Relaxed structures: SnGe3Se4

A uniaxial stress strained SnGe3Se4 along [010]. Positive strain is tensile. Indices refer to the conventional cell of the ordered crystal (Pm). The atoms and the rest of the lattice relaxed, so that the only stress is the imposed one.

SnGe3Se4 (Pm), -1.2% uniaxial strain along [010], relaxed in rev-vdW-DF2 (VASP):
{"group": "Pm", "cell": {"a": 4.466, "b": 3.916, "c": 11.198, "beta": 90.36}, "sites": [["Ge", "1a", 0.8774, 0, 0.1225], ["Ge", "1b", 0.1194, 0.5, 0.8802], ["Ge", "1b", 0.3834, 0.5, 0.3705], ["Se", "1a", 0.5052, 0, 0.8625], ["Se", "1a", 0.9996, 0, 0.3513], ["Se", "1b", 0.0263, 0.5, 0.6526], ["Se", "1b", 0.4945, 0.5, 0.1459], ["Sn", "1a", 0.5941, 0, 0.6145]]}

SnGe3Se4 (Pm), -2.4% uniaxial strain along [010], relaxed in rev-vdW-DF2 (VASP):
{"group": "Pm", "cell": {"a": 4.519, "b": 3.868, "c": 11.188, "beta": 90.28}, "sites": [["Ge", "1a", 0.8734, 0, 0.1214], ["Ge", "1b", 0.1232, 0.5, 0.8809], ["Ge", "1b", 0.3784, 0.5, 0.3716], ["Se", "1a", 0.5058, 0, 0.8622], ["Se", "1a", 0.998, 0, 0.3507], ["Se", "1b", 0.0279, 0.5, 0.6529], ["Se", "1b", 0.4935, 0.5, 0.1466], ["Sn", "1a", 0.5998, 0, 0.6138]]}

SnGe3Se4 (Pm), -3.6% uniaxial strain along [010], relaxed in rev-vdW-DF2 (VASP):
{"group": "Pm", "cell": {"a": 4.573, "b": 3.821, "c": 11.182, "beta": 90.2}, "sites": [["Ge", "1a", 0.8704, 0, 0.1205], ["Ge", "1b", 0.1252, 0.5, 0.8815], ["Ge", "1b", 0.3754, 0.5, 0.3722], ["Se", "1a", 0.5051, 0, 0.8619], ["Se", "1a", 0.9977, 0, 0.3502], ["Se", "1b", 0.0286, 0.5, 0.6533], ["Se", "1b", 0.4933, 0.5, 0.1471], ["Sn", "1a", 0.6043, 0, 0.6134]]}

SnGe3Se4 (Pm), -3.6% uniaxial strain along [010], other dimensions held, relaxed in rev-vdW-DF2 (VASP):
{"group": "Pm", "cell": {"a": 4.416, "b": 3.821, "c": 11.212, "beta": 90.41}, "sites": [["Ge", "1a", 0.8799, 0, 0.1208], ["Ge", "1b", 0.1188, 0.5, 0.8829], ["Ge", "1b", 0.387, 0.5, 0.3703], ["Se", "1a", 0.5116, 0, 0.8621], ["Se", "1a", 0.9948, 0, 0.3515], ["Se", "1b", 0.0293, 0.5, 0.6552], ["Se", "1b", 0.4892, 0.5, 0.145], ["Sn", "1a", 0.5894, 0, 0.6121]]}
